Relaxed structures: InAs

Biaxial strain was applied to InAs in the (0001) plane. Positive strain is tensile. The atoms and the rest of the lattice relaxed, so that the only stress is the imposed one.

InAs (P63mc), +1.5% biaxial strain in the (0001) plane, relaxed in PBE (GPAW):
{"group": "P6_3mc", "cell": {"a": 4.422, "c": 7.102}, "sites": [["As", "2b", "1/3", "2/3", 0.3768], ["In", "2b", "1/3", "2/3", 0.9987]]}

InAs (P63mc), +3% biaxial strain in the (0001) plane, relaxed in PBE (GPAW):
{"group": "P6_3mc", "cell": {"a": 4.487, "c": 7.049}, "sites": [["As", "2b", "1/3", "2/3", 0.3785], ["In", "2b", "1/3", "2/3", 0.997]]}

InAs (P63mc), +3% biaxial strain in the (0001) plane, other dimensions held, relaxed in PBE (GPAW):
{"group": "P6_3mc", "cell": {"a": 4.487, "c": 7.157}, "sites": [["As", "2b", "1/3", "2/3", 0.3772], ["In", "2b", "1/3", "2/3", 0.9983]]}
